Orthorhombic Ca2HfOS3 from first principles

Ca2HfOS3 was built from Ba2HfOS3 (Immm) by replacing Ba by Ca.

Method
Our DFT code relaxed the cell in HSE06, with our DFT code's soft PAW datasets, plane waves to 420 eV, Gaussian smearing of 0.02 eV. A copy was also relaxed with r2SCAN (our DFT code), the machine-learned potential MACE-MPA-0 and LAK (VASP).

Computing times, on virtual CPUs of a shared AMD EPYC server
Method | k-points | One run
HSE06 (our DFT code) | 6×6×6 | 56 s on 4 CPUs
r2SCAN (our DFT code) | 6×6×6 | 42 s on 1 CPU
LAK (VASP) | 6×6×6 | not given
MS1 (VASP) | 6×6×6 | not given
DD-r2SCANH (VASP) | 4×4×4 | not given
MACE-MPA-0 | n/a | under 1 s on 1 CPU
One run is the wall time to compute the 7-atom cell from scratch, at fixed geometry with those k-points, plus any analysis of its bands, orbitals and charges, which differs between methods. One run of DD-r2SCANH (VASP) leaves out the run for its permittivity.

A machine-learned potential finds that this structure, once disturbed, distorts and gains at least 57 meV per atom. The formation energy's elemental references include the S8 molecule.

Structure
The crystal is orthorhombic (Immm). Its primitive cell in POSCAR format:
Ca2HfOS3
1.0
-3.9992 0 0
0 4.9114 0
1.9996 -2.4557 -7.4949
O S Ca Hf
1 3 2 1
Direct
0.5 0 0
0 0.5 0
0.8293 0.8293 0.6585
0.1707 0.1707 0.3415
0.647 0.647 0.2941
0.353 0.353 0.7059
0 0 0

Ca has 7 S at 2.73 to 3.19 Å; Hf has 2 O at 2.00 and 4 S at 2.46 to 2.56 Å.

Stability
At 0 K, HSE06 finds it unstable, with imaginary vibration at the zone centre (down to 124i cm⁻¹).

Properties
Property | Method and value
Band gap (eV) | HSE06 gives 2.43, r2SCAN gives 1.82, LAK gives 2.08
Formation energy (eV/atom) | HSE06 gives −2.289, r2SCAN gives −2.429, MACE-MPA-0 gives −2.203, LAK gives −2.442
Volume per atom (Å³) | HSE06 gives 21.03, r2SCAN gives 20.99, MACE-MPA-0 gives 20.83, LAK gives 21.23
Bulk modulus (GPa) | MACE-MPA-0 gives 83
Harmonic-mean electron mass (m_e) | r2SCAN gives 0.470, LAK gives 0.511
Harmonic-mean hole mass (m_e) | r2SCAN gives 0.56, LAK gives 0.60

In HSE06 the gap is direct.